Relaxed structures: Sc4As3Se

In Sc4As3Se, every As atom was replaced by P or Sb. Each began in the structure of Sc4As3Se, and the atoms and the lattice relaxed within its symmetry.

Sc4As3Se (Pm-3m), relaxed in LDA (GPAW):
{"group": "Pm-3m", "cell": {"a": 5.348}, "sites": [["As", "3d", 0, 0, 0.5], ["Sc", "1a", 0, 0, 0], ["Sc", "3c", 0, 0.5, 0.5], ["Se", "1b", 0.5, 0.5, 0.5]]}

Sc4As3Se (Pm-3m), relaxed in SCAN+rVV10 (VASP):
{"group": "Pm-3m", "cell": {"a": 5.455}, "sites": [["As", "3d", 0, 0, 0.5], ["Sc", "1a", 0, 0, 0], ["Sc", "3c", 0, 0.5, 0.5], ["Se", "1b", 0.5, 0.5, 0.5]]}

Sc4As3Se (Pm-3m), relaxed in TPSS (VASP):
{"group": "Pm-3m", "cell": {"a": 5.467}, "sites": [["As", "3d", 0, 0, 0.5], ["Sc", "1a", 0, 0, 0], ["Sc", "3c", 0, 0.5, 0.5], ["Se", "1b", 0.5, 0.5, 0.5]]}

Sc4P3Se (Pm-3m), relaxed in r2SCAN (VASP):
{"group": "Pm-3m", "cell": {"a": 5.351}, "sites": [["P", "3d", 0, 0, 0.5], ["Sc", "1a", 0, 0, 0], ["Sc", "3c", 0, 0.5, 0.5], ["Se", "1b", 0.5, 0.5, 0.5]]}

Sc4P3Se (Pm-3m), relaxed in LDA (GPAW):
{"group": "Pm-3m", "cell": {"a": 5.23}, "sites": [["P", "3d", 0, 0, 0.5], ["Sc", "1a", 0, 0, 0], ["Sc", "3c", 0, 0.5, 0.5], ["Se", "1b", 0.5, 0.5, 0.5]]}

Sc4P3Se (Pm-3m), relaxed in SCAN+rVV10 (VASP):
{"group": "Pm-3m", "cell": {"a": 5.334}, "sites": [["P", "3d", 0, 0, 0.5], ["Sc", "1a", 0, 0, 0], ["Sc", "3c", 0, 0.5, 0.5], ["Se", "1b", 0.5, 0.5, 0.5]]}

Sc4P3Se (Pm-3m), relaxed in TPSS (VASP):
{"group": "Pm-3m", "cell": {"a": 5.343}, "sites": [["P", "3d", 0, 0, 0.5], ["Sc", "1a", 0, 0, 0], ["Sc", "3c", 0, 0.5, 0.5], ["Se", "1b", 0.5, 0.5, 0.5]]}

Sc4Sb3Se (Pm-3m), relaxed in PBEsol (VASP):
{"group": "Pm-3m", "cell": {"a": 5.721}, "sites": [["Sb", "3d", 0, 0, 0.5], ["Sc", "1a", 0, 0, 0], ["Sc", "3c", 0, 0.5, 0.5], ["Se", "1b", 0.5, 0.5, 0.5]]}

Sc4Sb3Se (Pm-3m), relaxed in LDA (GPAW):
{"group": "Pm-3m", "cell": {"a": 5.649}, "sites": [["Sb", "3d", 0, 0, 0.5], ["Sc", "1a", 0, 0, 0], ["Sc", "3c", 0, 0.5, 0.5], ["Se", "1b", 0.5, 0.5, 0.5]]}

Sc4Sb3Se (Pm-3m), relaxed in SCAN+rVV10 (VASP):
{"group": "Pm-3m", "cell": {"a": 5.761}, "sites": [["Sb", "3d", 0, 0, 0.5], ["Sc", "1a", 0, 0, 0], ["Sc", "3c", 0, 0.5, 0.5], ["Se", "1b", 0.5, 0.5, 0.5]]}

Sc4Sb3Se (Pm-3m), relaxed in TPSS (VASP):
{"group": "Pm-3m", "cell": {"a": 5.783}, "sites": [["Sb", "3d", 0, 0, 0.5], ["Sc", "1a", 0, 0, 0], ["Sc", "3c", 0, 0.5, 0.5], ["Se", "1b", 0.5, 0.5, 0.5]]}

Sc4P3Se (Pm-3m), held on the lattice of Sc4As3Se, relaxed in r2SCAN (VASP):
{"group": "Pm-3m", "cell": {"a": 5.473}, "sites": [["P", "3d", 0, 0, 0.5], ["Sc", "1a", 0, 0, 0], ["Sc", "3c", 0, 0.5, 0.5], ["Se", "1b", 0.5, 0.5, 0.5]]}

Sc4P3Se (Pm-3m), held on the lattice of Sc4As3Se, relaxed in PBEsol (VASP):
{"group": "Pm-3m", "cell": {"a": 5.409}, "sites": [["P", "3d", 0, 0, 0.5], ["Sc", "1a", 0, 0, 0], ["Sc", "3c", 0, 0.5, 0.5], ["Se", "1b", 0.5, 0.5, 0.5]]}

Sc4P3Se (Pm-3m), held on the lattice of Sc4As3Se, relaxed in LDA (GPAW):
{"group": "Pm-3m", "cell": {"a": 5.348}, "sites": [["P", "3d", 0, 0, 0.5], ["Sc", "1a", 0, 0, 0], ["Sc", "3c", 0, 0.5, 0.5], ["Se", "1b", 0.5, 0.5, 0.5]]}

Sc4P3Se (Pm-3m), held on the lattice of Sc4As3Se, relaxed in SCAN+rVV10 (VASP):
{"group": "Pm-3m", "cell": {"a": 5.455}, "sites": [["P", "3d", 0, 0, 0.5], ["Sc", "1a", 0, 0, 0], ["Sc", "3c", 0, 0.5, 0.5], ["Se", "1b", 0.5, 0.5, 0.5]]}

Sc4P3Se (Pm-3m), held on the lattice of Sc4As3Se, relaxed in TPSS (VASP):
{"group": "Pm-3m", "cell": {"a": 5.468}, "sites": [["P", "3d", 0, 0, 0.5], ["Sc", "1a", 0, 0, 0], ["Sc", "3c", 0, 0.5, 0.5], ["Se", "1b", 0.5, 0.5, 0.5]]}
